Relaxed structures: SrZnSi

In SrZnSi, one Si atom in 8 was replaced by Ga or Ge. All runs used one cell of 24 atoms, in which the atoms and the lattice relaxed.

SrZnSi (P63/mmc), relaxed in HSE06:
{"group": "P6_3/mmc", "cell": {"a": 4.317, "c": 8.963}, "sites": [["Si", "2c", "1/3", "2/3", 0.25], ["Sr", "2a", 0, 0, 0], ["Zn", "2d", "1/3", "2/3", 0.75]]}

SrZnSi (P63/mmc), relaxed in HSE12s:
{"group": "P6_3/mmc", "cell": {"a": 4.328, "c": 8.959}, "sites": [["Si", "2c", "1/3", "2/3", 0.25], ["Sr", "2a", 0, 0, 0], ["Zn", "2d", "1/3", "2/3", 0.75]]}

Ga substituting for Si in SrZnSi (P63/mmc), 1 in 8, relaxed in r2SCAN:
{"group": "P-6m2", "cell": {"a": 8.566, "c": 9.084}, "sites": [["Ga", "1b", 0, 0, 0.5], ["Si", "1e", "2/3", "1/3", 0], ["Si", "3j", 0.1671, 0.3343, 0], ["Si", "3k", 0.5001, 0.0002, 0.5], ["Sr", "2h", "1/3", "2/3", 0.2507], ["Sr", "6n", 0.3337, 0.1668, 0.249], ["Zn", "1a", 0, 0, 0], ["Zn", "1f", "2/3", "1/3", 0.5], ["Zn", "3j", 0.0009, 0.5004, 0], ["Zn", "3k", 0.1678, 0.3356, 0.5]]}

Ga substituting for Si in SrZnSi (P63/mmc), 1 in 8, relaxed in PBEsol:
{"group": "P-6m2", "cell": {"a": 8.51, "c": 8.921}, "sites": [["Ga", "1b", 0, 0, 0.5], ["Si", "1e", "2/3", "1/3", 0], ["Si", "3j", 0.1672, 0.3344, 0], ["Si", "3k", 0.5002, 0.0004, 0.5], ["Sr", "2h", "1/3", "2/3", 0.2509], ["Sr", "6n", 0.3341, 0.167, 0.2489], ["Zn", "1a", 0, 0, 0], ["Zn", "1f", "2/3", "1/3", 0.5], ["Zn", "3j", 0.001, 0.5005, 0], ["Zn", "3k", 0.168, 0.336, 0.5]]}

Ga substituting for Si in SrZnSi (P63/mmc), 1 in 8, relaxed in r2SCAN+D3(BJ):
{"group": "P-6m2", "cell": {"a": 8.526, "c": 8.992}, "sites": [["Ga", "1b", 0, 0, 0.5], ["Si", "1e", "2/3", "1/3", 0], ["Si", "3j", 0.1672, 0.3343, 0], ["Si", "3k", 0.5001, 0.0001, 0.5], ["Sr", "2h", "1/3", "2/3", 0.2509], ["Sr", "6n", 0.3336, 0.1668, 0.2491], ["Zn", "1a", 0, 0, 0], ["Zn", "1f", "2/3", "1/3", 0.5], ["Zn", "3j", 0.0009, 0.5005, 0], ["Zn", "3k", 0.1676, 0.3352, 0.5]]}

Ga substituting for Si in SrZnSi (P63/mmc), 1 in 8, relaxed in HSE06:
{"group": "P-6m2", "cell": {"a": 8.644, "c": 9.052}, "sites": [["Ga", "1b", 0, 0, 0.5], ["Si", "1e", "2/3", "1/3", 0], ["Si", "3j", 0.1672, 0.3343, 0], ["Si", "3k", 0.5004, 0.0007, 0.5], ["Sr", "2h", "1/3", "2/3", 0.25], ["Sr", "6n", 0.334, 0.167, 0.2477], ["Zn", "1a", 0, 0, 0], ["Zn", "1f", "2/3", "1/3", 0.5], ["Zn", "3j", 0.0012, 0.5006, 0], ["Zn", "3k", 0.1682, 0.3365, 0.5]]}

Ge substituting for Si in SrZnSi (P63/mmc), 1 in 8, relaxed in r2SCAN:
{"group": "P-6m2", "cell": {"a": 8.564, "c": 9.032}, "sites": [["Ge", "1b", 0, 0, 0.5], ["Si", "1e", "2/3", "1/3", 0], ["Si", "3j", 0.1666, 0.3332, 0], ["Si", "3k", 0.5002, 0.0004, 0.5], ["Sr", "2h", "1/3", "2/3", 0.2487], ["Sr", "6n", 0.3331, 0.1665, 0.25], ["Zn", "1a", 0, 0, 0], ["Zn", "1f", "2/3", "1/3", 0.5], ["Zn", "3j", 0.5001, 0.0002, 0], ["Zn", "3k", 0.1689, 0.3378, 0.5]]}

Ge substituting for Si in SrZnSi (P63/mmc), 1 in 8, relaxed in PBEsol:
{"group": "P-6m2", "cell": {"a": 8.49, "c": 8.914}, "sites": [["Ge", "1b", 0, 0, 0.5], ["Si", "1e", "2/3", "1/3", 0], ["Si", "3j", 0.1666, 0.3332, 0], ["Si", "3k", 0.5003, 0.0006, 0.5], ["Sr", "2h", "1/3", "2/3", 0.2489], ["Sr", "6n", 0.3334, 0.1667, 0.2497], ["Zn", "1a", 0, 0, 0], ["Zn", "1f", "2/3", "1/3", 0.5], ["Zn", "3j", 0.5, 0, 0], ["Zn", "3k", 0.1689, 0.3378, 0.5]]}

Ge substituting for Si in SrZnSi (P63/mmc), 1 in 8, relaxed in r2SCAN+D3(BJ):
{"group": "P-6m2", "cell": {"a": 8.524, "c": 8.939}, "sites": [["Ge", "1b", 0, 0, 0.5], ["Si", "1e", "2/3", "1/3", 0], ["Si", "3j", 0.1666, 0.3332, 0], ["Si", "3k", 0.5002, 0.0004, 0.5], ["Sr", "2h", "1/3", "2/3", 0.2488], ["Sr", "6n", 0.3331, 0.1665, 0.25], ["Zn", "1a", 0, 0, 0], ["Zn", "1f", "2/3", "1/3", 0.5], ["Zn", "3j", 0.5001, 0.0001, 0], ["Zn", "3k", 0.1689, 0.3377, 0.5]]}

Ge substituting for Si in SrZnSi (P63/mmc), 1 in 8, relaxed in HSE06:
{"group": "P-6m2", "cell": {"a": 8.65, "c": 8.963}, "sites": [["Ge", "1b", 0, 0, 0.5], ["Si", "1e", "2/3", "1/3", 0], ["Si", "3j", 0.1667, 0.3333, 0], ["Si", "3k", 0.5001, 0.0003, 0.5], ["Sr", "2h", "1/3", "2/3", 0.249], ["Sr", "6n", 0.3333, 0.1666, 0.25], ["Zn", "1a", 0, 0, 0], ["Zn", "1f", "2/3", "1/3", 0.5], ["Zn", "3j", 0.5001, 0.0001, 0], ["Zn", "3k", 0.1687, 0.3373, 0.5]]}

Ge substituting for Si in SrZnSi (P63/mmc), 1 in 8, relaxed in HSE12s:
{"group": "P-6m2", "cell": {"a": 8.671, "c": 8.96}, "sites": [["Ge", "1b", 0, 0, 0.5], ["Si", "1e", "2/3", "1/3", 0], ["Si", "3j", 0.1667, 0.3333, 0], ["Si", "3k", 0.5001, 0.0003, 0.5], ["Sr", "2h", "1/3", "2/3", 0.249], ["Sr", "6n", 0.3333, 0.1667, 0.25], ["Zn", "1a", 0, 0, 0], ["Zn", "1f", "2/3", "1/3", 0.5], ["Zn", "3j", 0.5, 0.0001, 0], ["Zn", "3k", 0.1686, 0.3371, 0.5]]}
